Relaxed structures: CsSr2O6I

In CsSr2O6I, a fraction x of the Sr atoms was replaced by Ca. Every composition used one cell of 10 atoms with 2 of these sites, and the atoms and the lattice relaxed.

CsCa2O6I (R3), relaxed in PBEsol (VASP):
{"group": "R3", "cell": {"a": 5.871, "c": 16.037}, "sites": [["Ca", "3a", 0, 0, 0.2576], ["Ca", "3a", 0, 0, 0.7819], ["Cs", "3a", 0, 0, 0.9963], ["I", "3a", 0, 0, 0.455], ["O", "9b", 0.0481, 0.5784, 0.0471], ["O", "9b", 0.0811, 0.3763, 0.1855]]}
